Monoclinic SrMg3Ni2O6 from first principles

The starting structure is that of SrCa3Cu2O6 (Cm), with Cu replaced by Ni, and Ca replaced by Mg.

Method
VASP relaxed the atoms and the lattice in PBE+U, with PBE PAW potentials (O, Mg, Ni_pv, Sr_sv), a 520 eV cutoff, Gaussian smearing of 0.05 eV, U = 6.2 eV on Ni d and 8×8×4 k-points along the computed cell's own vectors. r2SCAN was run once at that geometry, with no U, from the same starting spins. The spins are collinear and spin–orbit coupling is left out, so no moment has an orbital part. An atom's moment is the part within a sphere round it, so the atoms' moments needn't add up to the cell's. In a test, such moments on V to Ni lay typically 0.2 to 0.4 μB from measured ordered moments. In a test, a search of spin orders like the one below ended with antiparallel spins for three in four known antiferromagnets, and with parallel ones for seven in eight ferromagnets.

Computing times, on virtual CPUs of a shared server
Method | k-points | Work | Runs | Total CPU time
PBE+U (VASP) | 8×8×4 | 1 cell of 12 atoms, relaxed | 7 | 5.4 h
r2SCAN (VASP) | 8×8×4 | 1 cell of 12 atoms, fixed geometry | 1 | 88 min
A total includes any relaxation, mostly from another method's geometry, and further runs for band edges, spin states, other properties or references, whose cells and meshes can differ.

The atoms moved far, or the cell changed much in shape, as it relaxed. So its bonds may not be those of the starting structure. The PBE+U formation energy is against the pure elements, each relaxed by the same method but with no U on Ni. It includes the fitted corrections of Wang et al. (2021) that the Materials Project uses: −0.687 eV for each O and −2.541 eV for each Ni. In a test on known compounds, such values lay typically 0.05 eV per atom from measured enthalpies, and over 0.18 in one case of ten. It doesn't show whether the crystal is stable against other compounds.

Results
Net spin moment of the 12-atom cell: PBE+U gives 0.00 μB, r2SCAN gives 0.00 μB
Formation energy: PBE+U gives −2.328 eV/atom
Volume: PBE+U gives 10.87 Å³ per atom

In PBE+U the state given has antiparallel spins that cancel, and a gap at the computed k-points. Its spins started with sizes of 3 μB on Ni. The crystal was first relaxed from a start with parallel spins, and two other patterns of signs were then tried at that geometry. The lower lay 43 meV per atom of Ni below the first state, so it was relaxed in its turn and is the one given. The first had parallel spins, with a net moment of 4.00 μB for this cell. An order that wasn't tried may lie lower. The relaxation kept the symmetry of the atoms and their starting spins. Any distortions of under 0.02 Å were then averaged out.

Structure
The crystal is monoclinic (Cm). Its 12-atom cell in extended XYZ format, in Å:
12
Lattice="6.8136 -1.5556 0.2042 6.8136 1.5556 0.2042 -1.6744 0 6.1034" pbc="T T T"
O 7.983 0 4.117
O 8.738 0 0.949
O 3.647 0 3.126
O 3.059 0 5.782
O -0.332 0 1.875
O -1.299 0 4.792
Mg 10.213 0 4.673
Mg 0.71 0 5.329
Mg 1.58 0 2.438
Ni 6.796 0 0.404
Ni 5.953 0 3.563
Sr 11.041 0 1.614

Spin moments in μB, in the same order of atoms:
PBE+U: −0.03 0.03 −0.02 0.02 0.00 0.00 0.00 0.00 0.00 1.76 −1.75 0.00
r2SCAN: −0.06 0.05 −0.04 0.03 0.00 0.01 0.00 0.00 0.00 1.61 −1.60 0.00